Crystal record: Ta2NbB6 (P6/mmm)

The starting structure is a calculated one from the Alexandria database (agm005607561).

We optimised the atoms and lattice with plane-wave r2SCAN in our DFT code, keeping the symmetry. For comparison we relaxed it with PBEsol (our DFT code) and the machine-learned potential SevenNet-0.

Computing times, on virtual CPUs of a shared AMD EPYC server
Method | k-points | One run
r2SCAN (our DFT code) | 7×7×10 | 20 s on 1 CPU
PBEsol (our DFT code) | 7×7×10 | 13 s on 1 CPU
SCAN (GPAW) | 7×7×10 | not given
mBEEF (VASP) | 7×7×10 | not given
HSE06 (our DFT code) | 7×7×10 | 30 s on 4 CPUs
SevenNet-0 | n/a | under 1 s on 1 CPU
PBEsol+DMFT (w2dynamics) | 18×12×12 | not given
One run is the wall time to compute the 9-atom cell from scratch, at fixed geometry with those k-points, plus any analysis of its bands, orbitals and charges, which differs between methods. DMFT's k-points and times are for primitive cells, which can have fewer atoms, and one run covers its bands and all the iterations of its loop.

The resistivity is only the part that phonons cause in a perfect, ordered crystal, by the Boltzmann equation with harmonic phonons and no thermal expansion. In tests, half of 74 compounds measured 1.1 to 2 times r2SCAN's value, or 1.2 to 2.1 times PBEsol's, in part from their defects. A quarter measured more, carbides often several times as much, and a few about a third less than was computed. Spin-orbit coupling is left out, and can matter with Ta: in tests with Ta, W, Re, Ir and Pt, leaving it out put the resistivity 4 to 36% low. The mean over directions is the inverse of the mean conductivity, and is near a polycrystal's value.

The crystal is hexagonal (P6/mmm). Its primitive cell in POSCAR format:
Ta2NbB6
1.0
5.3587 0 0
-2.6794 4.6408 0
0 0 3.3116
B Nb Ta
6 1 2
Direct
0.3341 0 0.5
0.6659 0 0.5
0.3341 0.3341 0.5
0.6659 0.6659 0.5
0 0.3341 0.5
0 0.6659 0.5
0 0 0
0.3333 0.6667 0
0.6667 0.3333 0

At 0 K, r2SCAN finds no imaginary vibration in a supercell of 324 atoms.

Property | r2SCAN | PBEsol | SevenNet-0
Formation energy (eV/atom) | −0.709 | −0.745 | −0.704
Volume per atom (Å³) | 9.15 | 9.05 | 9.28
Resistivity from phonons at 300 K (mean over directions), in μΩ cm | 12.57 | 10.07 | n/a
Bulk modulus (GPa) | n/a | 314 | 299

It has no band gap in r2SCAN, and the states at the Fermi level are mainly Ta d, Nb d and B p. It has none in HSE06 either. Dynamical mean-field theory (PBEsol+DMFT in w2dynamics; U = 3 eV and J = 0.48 eV on Nb d) describes the paramagnet at 600 K. Such results depend on U and J. The paramagnet is a Fermi liquid. It has a mass enhancement of 1.0 and no large unscreened d moment.